Relaxed structures: MoAl4

In MoAl4, one Mo atom in 6 (10-fold site) was replaced by Cd or Sn. All runs used one cell of 30 atoms, in which the atoms and the lattice relaxed.

Cd substituting for Mo (10-fold site) in MoAl4 (Cm), 1 in 6, relaxed in r2SCAN:
30
Lattice="4.4504 -0.0012 5.1498 -6.0834 -0.0008 4.9665 2.6339 -8.9455 0.0475" pbc="T T T"
Al 1.626 -6.567 1.111
Al 1.163 -4.162 2.192
Al -1.336 -0.014 2.54
Mo -2.42 -2.442 3.421
Mo 0.205 -6.541 3.482
Mo 2.877 -2.429 3.503
Al -2.442 -6.8 3.7
Al 0.183 -2.122 3.816
Al 2.82 -6.814 3.852
Al 4.322 -8.936 4.082
Al -3.354 -0.018 4.295
Al -0.991 -4.52 4.736
Al -3.622 -4.43 4.713
Al 4.276 -4.544 4.845
Al 1.645 -4.409 4.773
Mo -0.789 -0.002 5.07
Cd 4.202 -0.007 5.123
Al 0.918 -6.663 6.115
Al -1.744 -2.264 6.072
Al 3.47 -2.402 6.221
Al -1.729 -7.265 6.317
Al -4.383 -1.59 6.325
Al 0.923 -1.429 6.438
Al 3.549 -7.574 6.508
Al -2.273 -4.692 7.218
Al 0.384 -4.216 7.214
Al 3.006 -4.817 7.257
Al 0.379 -8.931 7.37
Mo -0.58 -6.492 8.493
Al -0.606 -2.172 8.812

Cd substituting for Mo (10-fold site) in MoAl4 (Cm), 1 in 6, relaxed in PBEsol:
30
Lattice="4.4085 -0.0069 5.1474 -6.1049 -0.0019 5.0323 2.6326 -8.9243 0.0371" pbc="T T T"
Al 1.543 -6.553 1.072
Al 1.599 -1.458 1.464
Al 1.203 -4.118 2.147
Al -1.293 -0.009 2.556
Mo -2.4 -2.427 3.417
Mo 0.229 -6.524 3.453
Mo 2.885 -2.426 3.477
Al -2.42 -6.762 3.815
Al 2.823 -6.784 3.926
Al 0.187 -2.137 3.885
Al 4.29 -8.917 4.092
Al -3.352 -0.01 4.346
Al -0.99 -4.499 4.729
Al -3.614 -4.431 4.726
Al 1.634 -4.421 4.748
Al 4.265 -4.507 4.796
Mo -0.821 -0.007 5.102
Cd 4.134 -0.01 5.08
Al 0.773 -6.666 6.107
Al -1.868 -2.257 6.081
Al 3.374 -2.391 6.203
Al -1.886 -7.42 6.507
Al 0.799 -1.413 6.539
Al 3.408 -7.6 6.621
Al 3.003 -4.825 7.239
Al -2.267 -4.72 7.223
Al 0.381 -4.207 7.223
Al 0.407 -8.916 7.425
Mo -0.605 -6.48 8.518
Al -0.623 -2.175 8.908

Sn substituting for Mo (10-fold site) in MoAl4 (Cm), 1 in 6, relaxed in r2SCAN:
30
Lattice="4.5501 0.0004 5.1739 -6.0447 -0.0005 4.8397 2.6481 -9.0203 0.0834" pbc="T T T"
Al 1.75 -6.588 1.168
Al 1.197 -4.243 2.258
Al -1.349 -0.013 2.523
Mo -2.396 -2.451 3.39
Mo 0.233 -6.612 3.489
Al -2.409 -6.914 3.641
Mo 2.931 -2.445 3.572
Al 2.856 -6.828 3.847
Al 0.213 -2.166 3.775
Al 4.284 -9 3.896
Al -3.329 -0.014 4.316
Al -0.924 -4.568 4.729
Al -3.568 -4.451 4.659
Al 1.718 -4.417 4.817
Al 4.368 -4.593 4.903
Sn 4.111 -0.03 5.024
Mo 1.97 -9.018 5.091
Al -1.594 -2.277 6.024
Al 1.076 -6.702 6.104
Al -1.598 -7.211 6.212
Al -4.272 -1.723 6.169
Al 3.654 -2.491 6.279
Al 1.132 -1.466 6.295
Al 3.767 -7.597 6.398
Al 0.331 -8.995 7.149
Al -2.177 -4.686 7.171
Al 0.488 -4.246 7.211
Al 3.119 -4.88 7.296
Mo -0.467 -6.528 8.471
Al -0.483 -2.154 8.72

Sn substituting for Mo (10-fold site) in MoAl4 (Cm), 1 in 6, relaxed in PBEsol:
30
Lattice="4.4944 0.002 5.1791 -6.0622 0.0003 4.925 2.6379 -8.9933 0.0611" pbc="T T T"
Al 1.66 -6.555 1.133
Al 1.654 -1.53 1.424
Al 1.232 -4.17 2.2
Al -1.301 -0.012 2.541
Mo -2.379 -2.44 3.387
Mo 0.249 -6.59 3.466
Mo 2.919 -2.443 3.526
Al -2.397 -6.851 3.757
Al 4.24 -8.977 3.915
Al 2.851 -6.8 3.919
Al 0.209 -2.178 3.86
Al -3.314 -0.01 4.349
Al -0.939 -4.554 4.73
Al -3.568 -4.444 4.679
Al 1.692 -4.425 4.784
Al 4.339 -4.548 4.852
Sn 4.04 -0.016 5.015
Mo -0.725 -0.001 5.062
Al -1.732 -2.278 6.046
Al 0.933 -6.685 6.11
Al 3.541 -2.469 6.265
Al -1.755 -7.385 6.387
Al 0.98 -1.421 6.443
Al 3.6 -7.638 6.545
Al -2.178 -4.717 7.192
Al 0.478 -4.223 7.226
Al 0.381 -8.973 7.251
Al 3.108 -4.878 7.279
Mo -0.507 -6.506 8.495
Al -0.52 -2.156 8.843
